Cubic MgRuCuSn from first principles

MgRuCuSn was modelled from MgNiCuSn (F-43m) by replacing Ni by Ru.

Method
Structure relaxed by r2SCAN in our DFT code. Relaxed separately: the hybrid HSE06 (our DFT code).

Computing times, on virtual CPUs of a shared AMD EPYC server
Method | k-points | One run
r2SCAN (our DFT code) | 10×10×10 | 18 s on 1 CPU
r2SCAN+rVV10 (our DFT code) | 10×10×10 | 16 s on 1 CPU
HSE06 (our DFT code) | 8×8×8 | 34 s on 4 CPUs
HSE03 (our DFT code) | 8×8×8 | 33 s on 4 CPUs
PBEsol+DMFT (w2dynamics) | 16×16×16 | not given
One run is the wall time to compute the 4-atom cell from scratch, at fixed geometry with those k-points, plus any analysis of its bands, orbitals and charges, which differs between methods. DMFT's k-points and times are for primitive cells, which can have fewer atoms, and one run covers its bands and all the iterations of its loop.

The plasma energy is the unscreened one, from the bands' slopes on the Fermi surface, which was sampled on a fine grid of its own, and not on the k-mesh. It is not the plasmon's energy, which is shifted by transitions between bands. Among metals that have been measured, Drude fits to optical data mostly come within 10% of such values for simple and noble metals. They are up to about 40% lower for transition metals and their compounds, and lower still for strongly correlated ones. The resistivity is only the part that phonons cause in a perfect, ordered crystal, by the Boltzmann equation with harmonic phonons and no thermal expansion. In tests, half of 74 compounds measured 1.1 to 2 times r2SCAN's value, or 1.2 to 2.1 times PBEsol's, in part from their defects. A quarter measured more, carbides often several times as much, and a few about a third less than was computed. HSE06 tends to make a metal's bands too wide and its moments too large, so a GGA is often nearer to measurement.

Structure
The crystal is cubic (F-43m). Its primitive cell in extended XYZ format, in Å:
4
Lattice="0 3.1479 3.1479 3.1479 0 3.1479 3.1479 3.1479 0" pbc="T T T"
Mg 0 0 0
Ru 4.722 4.722 4.722
Cu 1.574 1.574 1.574
Sn 3.148 3.148 3.148

Stability
At 0 K, r2SCAN finds no imaginary vibration in a supercell of 256 atoms.

Properties
Property | Method and value
Formation energy (eV/atom) | r2SCAN gives −0.049, HSE06 gives −0.119
Volume per atom (Å³) | r2SCAN gives 15.60, HSE06 gives 15.62
Resistivity from phonons at 300 K (mean over directions), in μΩ cm | r2SCAN gives 15.9
Drude plasma energy (mean over directions), in eV | r2SCAN gives 5.95

It has no band gap in r2SCAN, and the states at the Fermi level are mainly Ru d and Sn p. It has none in HSE06 or HSE03 either. Local-orbital PBEsol in the program CP2K disagrees on the formation energy, giving 0.090 eV/atom. Dynamical mean-field theory (PBEsol+DMFT in w2dynamics; U = 4.7 eV and J = 0.62 eV on Ru d) describes the paramagnet at 600 K. Such results depend on U and J. The paramagnet is a Fermi liquid. It has a mass enhancement of 1.2 and no large unscreened d moment.